Relaxed structures: Sr2GdRuO6

One point defect at a time was put into Sr2GdRuO6: Gd-on-Sr antisite; Ru vacancy; Gd-on-Ru antisite. The perfect cell has 40 atoms. Its lattice was held, and the atoms relaxed.

Sr2GdRuO6 (P21/c), spin-polarized, not the ground state, relaxed in PBEsol:
{"group": "P2_1/c", "cell": {"a": 5.75, "b": 5.834, "c": 9.945, "beta": 124.8}, "sites": [["Gd", "2a", 0, 0, 0], ["O", "4e", 0.1881, 0.0231, 0.2688], ["O", "4e", 0.2716, 0.6951, 0.0415], ["O", "4e", 0.3535, 0.2288, 0.0449], ["Ru", "2d", 0.5, 0, 0.5], ["Sr", "4e", 0.261, 0.0408, 0.7507]]}

A neutral Gd-on-Sr antisite in Sr2GdRuO6 (P21/c), 40-atom cell, spin-polarized, not the ground state, relaxed in PBEsol:
40
Lattice="5.7503 5.8336 0.003 -5.7503 5.8336 -0.003 -5.6798 0 8.1632" pbc="T T T"
Ru -2.82 2.917 0.012
Ru 2.847 2.923 0.031
Gd -5.741 5.826 -0.003
O -3.94 4.499 0.391
O 1.384 7.612 0.426
O 1.217 1.851 0.455
O 1.691 4.466 0.472
O -2.145 2.787 1.899
O -2.404 8.618 1.913
Gd 0.146 3.253 2.04
Sr -2.919 6.082 2.037
Sr 2.856 6.072 2.04
Sr 0.052 9.011 2.058
O -0.468 5.573 2.157
O -6.204 5.665 2.18
O 1.528 4.598 3.63
O -4.728 7.534 3.601
O 1.136 7.382 3.671
O -4.153 4.726 3.752
Gd -2.855 2.91 4.07
Ru 0.029 5.805 4.06
Ru -5.737 5.856 4.063
Gd -2.837 8.733 4.104
O -1.064 4.211 4.417
O -1.525 6.95 4.392
O -7.314 6.95 4.419
O -6.814 4.255 4.459
O 0.531 5.924 5.954
O -5.213 6.053 5.951
Sr -5.767 2.655 6.115
Sr -8.484 5.578 6.147
Sr -2.753 5.578 6.111
Sr -5.768 8.554 6.098
O -3.311 3.05 6.29
O -3.281 8.88 6.296
O -6.946 4.061 7.819
O -7.494 7.168 7.828
O -1.69 7.154 7.763
O -7.039 9.904 7.841
Gd -5.668 5.887 8.139

A neutral Ru vacancy in Sr2GdRuO6 (P21/c), 40-atom cell, spin-polarized, not the ground state, relaxed in PBEsol:
{"group": "P-1", "cell": {"a": 8.191, "b": 8.191, "c": 9.945, "alpha": 113.62, "beta": 113.62, "gamma": 90.82}, "sites": [["Gd", "1a", 0, 0, 0], ["Gd", "1e", 0.5, 0.5, 0], ["Gd", "2i", 0.2296, 0.7335, 0.4652], ["O", "2i", 0.0532, 0.3243, 0.555], ["O", "2i", 0.072, 0.3155, 0.0752], ["O", "2i", 0.0808, 0.1196, 0.2725], ["O", "2i", 0.1477, 0.6934, 0.2079], ["O", "2i", 0.1982, 0.4906, 0.9421], ["O", "2i", 0.2212, 0.0381, 0.5269], ["O", "2i", 0.2595, 0.988, 0.035], ["O", "2i", 0.2795, 0.4644, 0.4658], ["O", "2i", 0.3315, 0.853, 0.7217], ["O", "2i", 0.4178, 0.3892, 0.7302], ["O", "2i", 0.459, 0.1912, 0.463], ["O", "2i", 0.4712, 0.2442, 0.9828], ["Ru", "1c", 0, 0.5, 0], ["Ru", "2i", 0.2503, 0.2552, 0.5006], ["Sr", "2i", 0.1464, 0.1178, 0.763], ["Sr", "2i", 0.1521, 0.6707, 0.7759], ["Sr", "2i", 0.4102, 0.3226, 0.2416], ["Sr", "2i", 0.4275, 0.886, 0.2471]]}

A neutral Gd-on-Ru antisite in Sr2GdRuO6 (P21/c), 40-atom cell, spin-polarized, not the ground state, relaxed in PBEsol:
{"group": "P-1", "cell": {"a": 8.191, "b": 8.191, "c": 9.945, "alpha": 113.62, "beta": 113.62, "gamma": 90.82}, "sites": [["Gd", "1a", 0, 0, 0], ["Gd", "1d", 0.5, 0, 0], ["Gd", "1e", 0.5, 0.5, 0], ["Gd", "2i", 0.2532, 0.7505, 0.5084], ["O", "2i", 0.0439, 0.3105, 0.5478], ["O", "2i", 0.0615, 0.288, 0.0345], ["O", "2i", 0.0766, 0.1076, 0.2716], ["O", "2i", 0.1411, 0.6525, 0.232], ["O", "2i", 0.214, 0.5267, 0.9669], ["O", "2i", 0.2335, 0.0358, 0.5364], ["O", "2i", 0.2608, 0.4533, 0.4494], ["O", "2i", 0.2818, 0.9929, 0.0708], ["O", "2i", 0.3393, 0.7788, 0.7491], ["O", "2i", 0.4139, 0.3952, 0.7254], ["O", "2i", 0.4157, 0.2133, 0.9223], ["O", "2i", 0.4579, 0.1891, 0.4561], ["Ru", "1c", 0, 0.5, 0], ["Ru", "2i", 0.249, 0.2495, 0.4985], ["Sr", "2i", 0.089, 0.6311, 0.7485], ["Sr", "2i", 0.1009, 0.1543, 0.7432], ["Sr", "2i", 0.3853, 0.352, 0.2488], ["Sr", "2i", 0.3978, 0.8534, 0.2555]]}
